Crystal record: EuNiSb (Pnma)

The starting structure is that of PrNiSn (Pnma), with Pr replaced by Eu, and Sn replaced by Sb.

Method
VASP relaxed the atoms and the lattice in PBE+U, with PBE PAW potentials (Ni_pv, Sb, Eu), a 520 eV cutoff, Gaussian smearing of 0.1 eV, U = 6 eV on Eu f and 4×6×4 k-points along the computed cell's own vectors. The spins are collinear and spin–orbit coupling is left out, so no moment has an orbital part. An atom's moment is the part within a sphere round it, so the atoms' moments needn't add up to the cell's. In a test, a search of spin orders like the one below ended with antiparallel spins for three in four known antiferromagnets, and with parallel ones for seven in eight ferromagnets.

Computing times, on virtual CPUs of a shared server
Method | k-points | Work | Runs | Total CPU time
PBE+U (VASP) | 4×6×4 | 1 cell of 12 atoms, relaxed | 6 | 34 h
A total includes any relaxation, mostly from another method's geometry, and further runs for band edges, spin states, other properties or references, whose cells and meshes can differ.

The PBE+U formation energy is against the pure elements, each relaxed by the same method, and has no fitted corrections. In a test on known compounds, such values lay typically 0.05 eV per atom from measured enthalpies, and over 0.18 in one case of ten. It doesn't show whether the crystal is stable against other compounds.

Structure
The crystal is orthorhombic, Pnma (No. 62), with a = 7.666 Å, b = 4.595 Å, c = 7.636 Å. These and the sites are of the conventional cell, and the computed one has 12 atoms.

Element | Site | Position | Spin moment in PBE+U (μB)
Ni | 4c | 0.1752, 1/4, 0.9175 | −0.05
Sb | 4c | 0.1860, 3/4, 0.0927 | −0.03
Eu | 4c | 0.4849, 1/4, 0.1925 | 6.72

Results
Net spin moment of the 12-atom cell: PBE+U gives 28.05 μB
Formation energy: PBE+U gives −0.634 eV/atom
Volume: PBE+U gives 22.41 Å³ per atom

In PBE+U the state given has parallel spins, and no gap or one of under 0.1 eV. Its spins started with sizes of 1.5 μB on Ni and 7 μB on Eu. The crystal was first relaxed from a start with the spin of Eu opposed to those of the 3d metals, and two other patterns of signs were then tried at that geometry. The first state is the one given. The nearest other had antiparallel spins that cancel, and lay 3 meV per atom of Eu above it. So small a difference leaves the true order open. The relaxation kept the symmetry of the atoms and their starting spins. Any distortions of under 0.02 Å were then averaged out.